BaInBi (P3m1)

BaInBi was modelled from BaInSb (P3m1) by replacing Sb by Bi.

Method
We optimised the atoms and lattice with plane-wave r2SCAN in VASP, keeping the symmetry. We then ran the hybrid HSE06 (VASP) and RPA@r2SCAN (VASP) on the result. For comparison we relaxed it with PBEsol (Quantum ESPRESSO).

Computing times, on virtual CPUs of a shared Intel Xeon server
Method | k-points | One run
r2SCAN (VASP) | 7×7×6 | not given
PBEsol (Quantum ESPRESSO) | 7×7×6 | 3.2 min on 1 CPU
rSCAN (VASP) | 7×7×6 | not given
HSE06 (VASP) | 4×4×3 | not given
RPA@r2SCAN (VASP) | n/a | not given
One run is the wall time to compute the 3-atom cell from scratch, at fixed geometry with those k-points, plus any analysis of its bands, orbitals and charges, which differs between methods. Semilocal runs correct the energies, forces and stresses of HSE06 (VASP) for a coarse k-mesh, and a single run's time leaves them out. The RPA's time for a cell covers about twenty starts of its program, on the primitive cell and several k-meshes, which count as one run.

Spin-orbit coupling is left out of the properties listed below, though the crystal holds Bi. The RPA's numerical error is about 5 meV per atom in a crystal with a clear gap and 15 in one without, or at times three times that, so it doesn't resolve smaller differences. The HSE06 k-mesh is coarse, which can put its gap about 0.05 eV off.

Structure
The crystal is trigonal (P3m1). Its primitive cell in extended XYZ format, in Å:
3
Lattice="4.9032 0 0 -2.4516 4.2463 0 0 0 5.4782" pbc="T T T"
In 0 2.831 2.108
Bi 2.452 1.415 3.333
Ba 0 0 0.042

Properties
Property | Method and value
Band gap (eV) | r2SCAN gives 0.58, HSE06 gives 0.64, PBEsol gives 0.33
Formation energy (eV/atom) | r2SCAN gives −0.766, PBEsol gives −0.612, RPA@r2SCAN gives −0.696
Volume per atom (Å³) | r2SCAN gives 38.02, PBEsol gives 36.32
Bulk modulus (GPa) | PBEsol gives 31
Harmonic-mean electron mass (m_e) | HSE06 gives 0.175, PBEsol gives 0.159
Harmonic-mean hole mass (m_e) | r2SCAN gives 0.21, HSE06 gives 0.19, PBEsol gives 0.29
Shear modulus (GPa) | PBEsol gives 14
Debye temperature from elasticity (K) | PBEsol gives 143

In r2SCAN the gap is indirect; the valence edge is mainly Bi p and In s.

Stability
At 0 K, PBEsol finds no imaginary vibration at the zone centre.